Relaxed structures: RhPtCu4

In RhPtCu4, every Pt atom was replaced by Al, Ag or Ir. Each began in the structure of RhPtCu4, and the atoms and the lattice relaxed within its symmetry.

RhPtCu4 (P4/mmm), relaxed in BEEF-vdW (VASP):
{"group": "P4/mmm", "cell": {"a": 2.767, "c": 10.438}, "sites": [["Cu", "2g", 0, 0, 0.325], ["Cu", "2h", 0.5, 0.5, 0.1691], ["Pt", "1d", 0.5, 0.5, 0.5], ["Rh", "1a", 0, 0, 0]]}

RhPtCu4 (P4/mmm), relaxed in optB86b-vdW (VASP):
{"group": "P4/mmm", "cell": {"a": 2.731, "c": 10.23}, "sites": [["Cu", "2g", 0, 0, 0.3242], ["Cu", "2h", 0.5, 0.5, 0.1693], ["Pt", "1d", 0.5, 0.5, 0.5], ["Rh", "1a", 0, 0, 0]]}

RhPtCu4 (P4/mmm), relaxed in r2SCAN+SOC (our DFT code):
{"group": "P4/mmm", "cell": {"a": 2.722, "c": 10.16}, "sites": [["Cu", "2g", 0, 0, 0.324], ["Cu", "2h", 0.5, 0.5, 0.1696], ["Pt", "1d", 0.5, 0.5, 0.5], ["Rh", "1a", 0, 0, 0]]}

RhPtCu4 (P4/mmm), relaxed in HISS (our DFT code):
{"group": "P4/mmm", "cell": {"a": 2.738, "c": 10.197}, "sites": [["Cu", "2g", 0, 0, 0.3263], ["Cu", "2h", 0.5, 0.5, 0.1693], ["Pt", "1d", 0.5, 0.5, 0.5], ["Rh", "1a", 0, 0, 0]]}

RhPtCu4 (P4/mmm), relaxed in HSE06 (our DFT code):
{"group": "P4/mmm", "cell": {"a": 2.74, "c": 10.23}, "sites": [["Cu", "2g", 0, 0, 0.3259], ["Cu", "2h", 0.5, 0.5, 0.1688], ["Pt", "1d", 0.5, 0.5, 0.5], ["Rh", "1a", 0, 0, 0]]}

RhAlCu4 (P4/mmm), unstable to distortion according to a learned potential, relaxed in PBEsol (our DFT code):
{"group": "P4/mmm", "cell": {"a": 2.972, "c": 8.24}, "sites": [["Al", "1d", 0.5, 0.5, 0.5], ["Cu", "2g", 0, 0, 0.3321], ["Cu", "2h", 0.5, 0.5, 0.1764], ["Rh", "1a", 0, 0, 0]]}

RhAlCu4 (P4/mmm), unstable to distortion according to a learned potential, relaxed in BEEF-vdW (VASP):
{"group": "P4/mmm", "cell": {"a": 3.031, "c": 8.46}, "sites": [["Al", "1d", 0.5, 0.5, 0.5], ["Cu", "2g", 0, 0, 0.3337], ["Cu", "2h", 0.5, 0.5, 0.1764], ["Rh", "1a", 0, 0, 0]]}

RhAlCu4 (P4/mmm), unstable to distortion according to a learned potential, relaxed in r2SCAN+SOC (our DFT code):
{"group": "P4/mmm", "cell": {"a": 2.973, "c": 8.311}, "sites": [["Al", "1d", 0.5, 0.5, 0.5], ["Cu", "2g", 0, 0, 0.3322], ["Cu", "2h", 0.5, 0.5, 0.1766], ["Rh", "1a", 0, 0, 0]]}

RhAlCu4 (P4/mmm), unstable to distortion according to a learned potential, relaxed in HISS (our DFT code):
{"group": "P4/mmm", "cell": {"a": 3.023, "c": 8.17}, "sites": [["Al", "1d", 0.5, 0.5, 0.5], ["Cu", "2g", 0, 0, 0.333], ["Cu", "2h", 0.5, 0.5, 0.1751], ["Rh", "1a", 0, 0, 0]]}

RhAlCu4 (P4/mmm), unstable to distortion according to a learned potential, relaxed in HSE06 (our DFT code):
{"group": "P4/mmm", "cell": {"a": 3.032, "c": 8.183}, "sites": [["Al", "1d", 0.5, 0.5, 0.5], ["Cu", "2g", 0, 0, 0.3327], ["Cu", "2h", 0.5, 0.5, 0.1749], ["Rh", "1a", 0, 0, 0]]}

RhAgCu4 (P4/mmm), relaxed in PBEsol (our DFT code):
{"group": "P4/mmm", "cell": {"a": 2.729, "c": 10.186}, "sites": [["Ag", "1d", 0.5, 0.5, 0.5], ["Cu", "2g", 0, 0, 0.3161], ["Cu", "2h", 0.5, 0.5, 0.1661], ["Rh", "1a", 0, 0, 0]]}

RhAgCu4 (P4/mmm), relaxed in BEEF-vdW (VASP):
{"group": "P4/mmm", "cell": {"a": 2.811, "c": 10.433}, "sites": [["Ag", "1d", 0.5, 0.5, 0.5], ["Cu", "2g", 0, 0, 0.3137], ["Cu", "2h", 0.5, 0.5, 0.1642], ["Rh", "1a", 0, 0, 0]]}

RhAgCu4 (P4/mmm), relaxed in r2SCAN+SOC (our DFT code):
{"group": "P4/mmm", "cell": {"a": 2.758, "c": 10.143}, "sites": [["Ag", "1d", 0.5, 0.5, 0.5], ["Cu", "2g", 0, 0, 0.3142], ["Cu", "2h", 0.5, 0.5, 0.1658], ["Rh", "1a", 0, 0, 0]]}

RhAgCu4 (P4/mmm), relaxed in HISS (our DFT code):
{"group": "P4/mmm", "cell": {"a": 2.761, "c": 10.413}, "sites": [["Ag", "1d", 0.5, 0.5, 0.5], ["Cu", "2g", 0, 0, 0.3128], ["Cu", "2h", 0.5, 0.5, 0.162], ["Rh", "1a", 0, 0, 0]]}

RhAgCu4 (P4/mmm), relaxed in HSE06 (our DFT code):
{"group": "P4/mmm", "cell": {"a": 2.743, "c": 10.565}, "sites": [["Ag", "1d", 0.5, 0.5, 0.5], ["Cu", "2g", 0, 0, 0.3143], ["Cu", "2h", 0.5, 0.5, 0.1629], ["Rh", "1a", 0, 0, 0]]}
